Relaxed structures: Y6GeTe3Se2

In Y6GeTe3Se2, one Te atom in 9 (site 1 of 2) was replaced by Cl, Br or I. All runs used one cell of 36 atoms, in which the atoms and the lattice relaxed.

Cl substituting for Te (site 1 of 2) in Y6GeTe3Se2 (C2/m), 1 in 9, relaxed in r2SCAN:
{"group": "C2/m", "cell": {"a": 14.296, "b": 12.555, "c": 11.979, "beta": 116.39}, "sites": [["Cl", "2a", 0, 0, 0], ["Ge", "2c", 0, 0, 0.5], ["Ge", "4i", 0.1685, 0.5, 0.8334], ["Se", "4h", 0, 0.3341, 0.5], ["Se", "8j", 0.1661, 0.1662, 0.8331], ["Te", "4g", 0, 0.3286, 0], ["Te", "4i", 0.1664, 0.5, 0.3329], ["Te", "8j", 0.1642, 0.168, 0.3302], ["Y", "4i", 0.0127, 0, 0.7384], ["Y", "4i", 0.1572, 0.5, 0.5937], ["Y", "4i", 0.1778, 0.5, 0.0728], ["Y", "8j", 0.017, 0.3383, 0.7502], ["Y", "8j", 0.1519, 0.1633, 0.5845], ["Y", "8j", 0.1845, 0.165, 0.0827]]}

Cl substituting for Te (site 1 of 2) in Y6GeTe3Se2 (C2/m), 1 in 9, relaxed in PBEsol:
{"group": "C2/m", "cell": {"a": 14.125, "b": 12.376, "c": 11.809, "beta": 116.56}, "sites": [["Cl", "2a", 0, 0, 0], ["Ge", "2c", 0, 0, 0.5], ["Ge", "4i", 0.1684, 0.5, 0.8334], ["Se", "4h", 0, 0.334, 0.5], ["Se", "8j", 0.1671, 0.1671, 0.8334], ["Te", "4g", 0, 0.3299, 0], ["Te", "4i", 0.1664, 0.5, 0.3328], ["Te", "8j", 0.1642, 0.1672, 0.3304], ["Y", "4i", 0.0139, 0, 0.7417], ["Y", "4i", 0.1564, 0.5, 0.5913], ["Y", "4i", 0.1781, 0.5, 0.0749], ["Y", "8j", 0.0157, 0.3369, 0.7491], ["Y", "8j", 0.1529, 0.1647, 0.585], ["Y", "8j", 0.1823, 0.1649, 0.0816]]}

Cl substituting for Te (site 1 of 2) in Y6GeTe3Se2 (C2/m), 1 in 9, relaxed in HSE06:
{"group": "C2/m", "cell": {"a": 14.27, "b": 12.504, "c": 11.939, "beta": 116.47}, "sites": [["Cl", "2a", 0, 0, 0], ["Ge", "2c", 0, 0, 0.5], ["Ge", "4i", 0.1687, 0.5, 0.8333], ["Se", "4h", 0, 0.334, 0.5], ["Se", "8j", 0.1658, 0.166, 0.833], ["Te", "4g", 0, 0.3288, 0], ["Te", "4i", 0.1665, 0.5, 0.3327], ["Te", "8j", 0.1642, 0.168, 0.3304], ["Y", "4i", 0.0127, 0, 0.7388], ["Y", "4i", 0.1568, 0.5, 0.5929], ["Y", "4i", 0.1781, 0.5, 0.0731], ["Y", "8j", 0.0168, 0.3382, 0.7499], ["Y", "8j", 0.152, 0.1637, 0.5849], ["Y", "8j", 0.1848, 0.1658, 0.0829]]}

Br substituting for Te (site 1 of 2) in Y6GeTe3Se2 (C2/m), 1 in 9, relaxed in r2SCAN:
{"group": "C2/m", "cell": {"a": 14.333, "b": 12.564, "c": 11.994, "beta": 116.37}, "sites": [["Br", "2a", 0, 0, 0], ["Ge", "2c", 0, 0, 0.5], ["Ge", "4i", 0.1683, 0.5, 0.8334], ["Se", "4h", 0, 0.3339, 0.5], ["Se", "8j", 0.1649, 0.1648, 0.8327], ["Te", "4g", 0, 0.3285, 0], ["Te", "4i", 0.1665, 0.5, 0.3329], ["Te", "8j", 0.1649, 0.1683, 0.3307], ["Y", "4i", 0.0113, 0, 0.7365], ["Y", "4i", 0.1568, 0.5, 0.5936], ["Y", "4i", 0.1773, 0.5, 0.0725], ["Y", "8j", 0.0168, 0.3383, 0.7502], ["Y", "8j", 0.1517, 0.1632, 0.5845], ["Y", "8j", 0.1869, 0.1672, 0.0841]]}

Br substituting for Te (site 1 of 2) in Y6GeTe3Se2 (C2/m), 1 in 9, relaxed in PBEsol:
{"group": "C2/m", "cell": {"a": 14.157, "b": 12.384, "c": 11.822, "beta": 116.52}, "sites": [["Br", "2a", 0, 0, 0], ["Ge", "2c", 0, 0, 0.5], ["Ge", "4i", 0.168, 0.5, 0.8333], ["Se", "4h", 0, 0.3338, 0.5], ["Se", "8j", 0.1658, 0.1657, 0.8329], ["Te", "4g", 0, 0.3295, 0], ["Te", "4i", 0.1666, 0.5, 0.3329], ["Te", "8j", 0.1649, 0.1675, 0.3308], ["Y", "4i", 0.0126, 0, 0.7397], ["Y", "4i", 0.156, 0.5, 0.5912], ["Y", "4i", 0.1777, 0.5, 0.0747], ["Y", "8j", 0.0155, 0.3369, 0.749], ["Y", "8j", 0.1526, 0.1645, 0.585], ["Y", "8j", 0.1848, 0.1671, 0.0829]]}

Br substituting for Te (site 1 of 2) in Y6GeTe3Se2 (C2/m), 1 in 9, relaxed in HSE06:
{"group": "C2/m", "cell": {"a": 14.298, "b": 12.512, "c": 11.952, "beta": 116.43}, "sites": [["Br", "2a", 0, 0, 0], ["Ge", "2c", 0, 0, 0.5], ["Ge", "4i", 0.1683, 0.5, 0.8333], ["Se", "4h", 0, 0.3338, 0.5], ["Se", "8j", 0.1648, 0.1649, 0.8326], ["Te", "4g", 0, 0.3286, 0], ["Te", "4i", 0.1667, 0.5, 0.3328], ["Te", "8j", 0.1649, 0.1683, 0.3308], ["Y", "4i", 0.0117, 0, 0.7371], ["Y", "4i", 0.1564, 0.5, 0.5928], ["Y", "4i", 0.1777, 0.5, 0.0729], ["Y", "8j", 0.0166, 0.3381, 0.7499], ["Y", "8j", 0.1517, 0.1636, 0.5848], ["Y", "8j", 0.1869, 0.1676, 0.0839]]}

I substituting for Te (site 1 of 2) in Y6GeTe3Se2 (C2/m), 1 in 9, relaxed in r2SCAN:
{"group": "C2/m", "cell": {"a": 14.377, "b": 12.585, "c": 12.022, "beta": 116.33}, "sites": [["Ge", "2c", 0, 0, 0.5], ["Ge", "4i", 0.1678, 0.5, 0.8334], ["I", "2a", 0, 0, 0], ["Se", "4h", 0, 0.3338, 0.5], ["Se", "8j", 0.1634, 0.1631, 0.8319], ["Te", "4g", 0, 0.3286, 0], ["Te", "4i", 0.1668, 0.5, 0.3331], ["Te", "8j", 0.1659, 0.1688, 0.3315], ["Y", "4i", 0.0096, 0, 0.7335], ["Y", "4i", 0.1563, 0.5, 0.5937], ["Y", "4i", 0.1768, 0.5, 0.0721], ["Y", "8j", 0.0165, 0.3383, 0.7503], ["Y", "8j", 0.1513, 0.1631, 0.5844], ["Y", "8j", 0.1899, 0.1698, 0.0854]]}

I substituting for Te (site 1 of 2) in Y6GeTe3Se2 (C2/m), 1 in 9, relaxed in PBEsol:
{"group": "C2/m", "cell": {"a": 14.202, "b": 12.402, "c": 11.848, "beta": 116.49}, "sites": [["Ge", "2c", 0, 0, 0.5], ["Ge", "4i", 0.1675, 0.5, 0.8333], ["I", "2a", 0, 0, 0], ["Se", "4h", 0, 0.3336, 0.5], ["Se", "8j", 0.164, 0.1638, 0.8321], ["Te", "4g", 0, 0.3294, 0], ["Te", "4i", 0.1668, 0.5, 0.3332], ["Te", "8j", 0.166, 0.1681, 0.3315], ["Y", "4i", 0.0107, 0, 0.7363], ["Y", "4i", 0.1556, 0.5, 0.5913], ["Y", "4i", 0.1774, 0.5, 0.0746], ["Y", "8j", 0.0152, 0.3368, 0.749], ["Y", "8j", 0.1522, 0.1642, 0.5849], ["Y", "8j", 0.1881, 0.1699, 0.0844]]}

I substituting for Te (site 1 of 2) in Y6GeTe3Se2 (C2/m), 1 in 9, relaxed in HSE06:
{"group": "C2/m", "cell": {"a": 14.34, "b": 12.53, "c": 11.978, "beta": 116.41}, "sites": [["Ge", "2c", 0, 0, 0.5], ["Ge", "4i", 0.1678, 0.5, 0.8333], ["I", "2a", 0, 0, 0], ["Se", "4h", 0, 0.3337, 0.5], ["Se", "8j", 0.1633, 0.1633, 0.8319], ["Te", "4g", 0, 0.3286, 0], ["Te", "4i", 0.1669, 0.5, 0.333], ["Te", "8j", 0.1658, 0.1688, 0.3314], ["Y", "4i", 0.0101, 0, 0.7343], ["Y", "4i", 0.156, 0.5, 0.593], ["Y", "4i", 0.1772, 0.5, 0.0726], ["Y", "8j", 0.0163, 0.3381, 0.7499], ["Y", "8j", 0.1514, 0.1634, 0.5847], ["Y", "8j", 0.1897, 0.1701, 0.0852]]}
